Hf3TiCN3 (I4mm)

Hf3TiCN3 was modelled from Hf3ZrCN3 (I4mm; itself made from HfN by substitution) by replacing Zr by Ti.

GPAW relaxed the cell in PBE, with GPAW's PBE PAW data sets, plane waves to 850 eV, Gaussian smearing of 0.1 eV. A copy was also relaxed with the machine-learned potential MACE-MPA-0.

Computing times, on virtual CPUs of a shared server
Method | k-points | One run
PBE (GPAW) | 12×12×12 | 5.8 min on 8 CPUs
r2SCAN (VASP) | 12×12×12 | not given
MACE-MPA-0 | n/a | under 1 s on 1 CPU
One run is the wall time to compute the 8-atom cell from scratch, at fixed geometry with those k-points, plus any analysis of its bands, orbitals and charges, which differs between methods.

The density of states is a broadened average over interpolated bands, and can be 20% or more from the value at the Fermi level itself. The formation energy's elemental references include diamond-cubic C.

Formation energy (eV/atom): PBE gives −1.528, MACE-MPA-0 gives −1.646
Volume per atom (Å³): PBE gives 11.55, MACE-MPA-0 gives 11.34
Bulk modulus (GPa): MACE-MPA-0 gives 287
Density of states at E_F (states/eV per atom): PBE gives 0.31

It has no band gap in PBE, and the states at the Fermi level are mainly Ti d and Hf d.

At 0 K, MACE-MPA-0 finds no imaginary vibration in a supercell of 64 atoms.

The crystal is tetragonal (I4mm). Its primitive cell in extended XYZ format, in Å:
8
Lattice="-2.2608 2.2608 4.5196 2.2608 -2.2608 4.5196 2.2608 2.2608 -4.5196" pbc="T T T"
C 0 0 6.755
N 0 0 2.261
N 0 2.261 0.001
N 2.261 0 0.001
Ti 0 0 4.608
Hf 0 0 8.989
Hf 2.261 0 2.251
Hf 0 2.261 2.251